Relaxed structures: Mo2CoPtAl8

Biaxial strain was applied to Mo2CoPtAl8 in the (10-10) plane. Positive strain is tensile. The atoms and the rest of the lattice relaxed, so that the only stress is the imposed one.

Mo2CoPtAl8 (R3), relaxed in r2SCAN (VASP):
{"group": "R3", "cell": {"a": 4.881, "c": 25.481}, "sites": [["Al", "3a", 0, 0, 0.3321], ["Al", "3a", 0, 0, 0.6673], ["Al", "9b", 0.0115, 0.3378, 0.7545], ["Al", "9b", 0.0184, 0.6698, 0.579], ["Co", "3a", 0, 0, 0.8295], ["Mo", "3a", 0, 0, 0.0005], ["Mo", "3a", 0, 0, 0.4998], ["Pt", "3a", 0, 0, 0.1704]]}

Mo2CoPtAl8 (R3), relaxed in PBEsol (VASP):
{"group": "R3", "cell": {"a": 4.877, "c": 25.48}, "sites": [["Al", "3a", 0, 0, 0.3325], ["Al", "3a", 0, 0, 0.6681], ["Al", "9b", 0.0039, 0.686, 0.0877], ["Al", "9b", 0.005, 0.3449, 0.5788], ["Co", "3a", 0, 0, 0.1706], ["Mo", "3a", 0, 0, 0.5], ["Mo", "3a", 0, 0, 0.9996], ["Pt", "3a", 0, 0, 0.8297]]}

Mo2CoPtAl8 (R3), -1.5% biaxial strain in the (10-10) plane, relaxed in r2SCAN (VASP):
12
Lattice="-0.0011 2.4043 -4.2788 0 -4.8077 0.0005 -8.3657 -0.0003 2.8503" pbc="T T T"
Al -2.197 1.671 -2.874
Mo -4.178 0.003 -2.84
Co -4.091 -2.406 -1.446
Al -0.011 -2.404 -1.424
Al -2.2 -0.786 -1.368
Al -6.184 0.847 -1.444
Al -6.161 -1.682 -0.077
Al -2.196 -3.208 -0.033
Al -8.34 -0.002 -0.001
Pt -4.277 0.007 -0.003
Mo -0.011 0 0.004
Al -6.171 -4.06 1.512

Mo2CoPtAl8 (R3), -1.5% biaxial strain in the (10-10) plane, relaxed in PBEsol (VASP):
12
Lattice="-0.001 2.402 -4.276 0 -4.8033 0.0003 -8.3656 -0.0002 2.8486" pbc="T T T"
Mo -0.01 -2.401 -4.271
Al -2.198 1.667 -2.875
Mo -4.181 0.003 -2.837
Co -4.09 -2.403 -1.444
Al -0.015 -2.402 -1.423
Al -2.201 -0.783 -1.367
Al -6.183 0.85 -1.447
Al -6.159 -1.684 -0.078
Al -2.199 -3.207 -0.03
Al -8.336 -0.003 -0.001
Pt -4.275 0.008 -0.005
Al -6.17 -4.053 1.514

Mo2CoPtAl8 (R3), -3% biaxial strain in the (10-10) plane, relaxed in r2SCAN (VASP):
12
Lattice="-0.0016 2.3692 -4.3412 0 -4.7345 0.0021 -8.2379 -0.0013 2.8905" pbc="T T T"
Mo -0.012 -2.364 -4.331
Mo -4.115 0.008 -2.869
Al -2.158 1.68 -2.92
Co -4.029 -2.371 -1.482
Al -6.109 0.792 -1.466
Al -0.006 -2.368 -1.444
Al -2.163 -0.744 -1.378
Al -6.062 -1.691 -0.089
Al -2.155 -3.117 -0.035
Al -8.218 -0.004 0.001
Pt -4.214 0.015 -0.009
Al -6.08 -4.033 1.544

Mo2CoPtAl8 (R3), -3% biaxial strain in the (10-10) plane, relaxed in PBEsol (VASP):
12
Lattice="-0.0016 2.3669 -4.3385 0 -4.7302 0.002 -8.2378 -0.0012 2.8887" pbc="T T T"
Mo -0.01 -2.362 -4.328
Mo -4.117 0.008 -2.865
Al -2.159 1.674 -2.921
Co -4.028 -2.368 -1.481
Al -6.107 0.797 -1.47
Al -0.011 -2.366 -1.442
Al -2.163 -0.743 -1.378
Al -6.06 -1.692 -0.088
Al -2.158 -3.118 -0.032
Al -8.214 -0.005 -0.001
Pt -4.213 0.015 -0.01
Al -6.079 -4.024 1.546

Mo2CoPtAl8 (R3), -4.5% biaxial strain in the (10-10) plane, relaxed in r2SCAN (VASP):
12
Lattice="-0.0022 2.3351 -4.4218 0 -4.6612 0.0052 -8.1101 -0.003 2.942" pbc="T T T"
Mo -0.011 -2.322 -4.403
Al -2.124 1.703 -2.98
Mo -4.051 0.016 -2.909
Co -3.961 -2.335 -1.516
Al 0 -2.332 -1.475
Al -6.038 0.722 -1.495
Al -2.126 -0.691 -1.394
Al -5.959 -1.713 -0.101
Al -2.113 -3.016 -0.036
Al -8.099 -0.004 0.005
Pt -4.156 0.025 -0.021
Al -5.983 -4.022 1.586

Mo2CoPtAl8 (R3), -4.5% biaxial strain in the (10-10) plane, relaxed in PBEsol (VASP):
12
Lattice="-0.0026 2.333 -4.4211 0 -4.657 0.0053 -8.1097 -0.003 2.9407" pbc="T T T"
Mo -0.01 -2.32 -4.402
Al -2.126 1.696 -2.984
Mo -4.053 0.016 -2.906
Co -3.96 -2.332 -1.514
Al -0.006 -2.331 -1.472
Al -6.037 0.729 -1.5
Al -2.125 -0.691 -1.394
Al -5.957 -1.714 -0.1
Al -2.118 -3.019 -0.032
Al -8.093 -0.005 0.002
Pt -4.156 0.025 -0.026
Al -5.981 -4.012 1.588

Mo2CoPtAl8 (R3), -4.5% biaxial strain in the (10-10) plane, other dimensions held, relaxed in r2SCAN (VASP):
12
Lattice="0 2.3306 -4.227 0 -4.6612 0 -8.1116 0 2.818" pbc="T T T"
Mo -0.013 -2.329 -4.221
Mo -4.052 0.005 -2.797
Al -2.115 1.642 -2.827
Co -3.978 -2.332 -1.435
Al 0 -2.331 -1.411
Al -2.117 -0.745 -1.355
Al -6.019 0.782 -1.421
Al -5.982 -1.652 -0.079
Al -2.112 -3.067 -0.036
Al -8.094 -0.003 0.006
Pt -4.134 0.011 -0.005
Al -5.997 -3.964 1.492

Mo2CoPtAl8 (R3), -4.5% biaxial strain in the (10-10) plane, other dimensions held, relaxed in PBEsol (VASP):
12
Lattice="0 2.3285 -4.2232 0 -4.657 0 -8.1114 0 2.8154" pbc="T T T"
Mo -0.011 -2.327 -4.216
Mo -4.054 0.005 -2.794
Al -2.115 1.638 -2.827
Co -3.978 -2.33 -1.434
Al -0.005 -2.33 -1.409
Al -2.117 -0.744 -1.354
Al -6.019 0.786 -1.423
Al -5.981 -1.653 -0.078
Al -2.114 -3.068 -0.034
Al -8.09 -0.003 0.005
Pt -4.133 0.011 -0.006
Al -5.997 -3.957 1.493
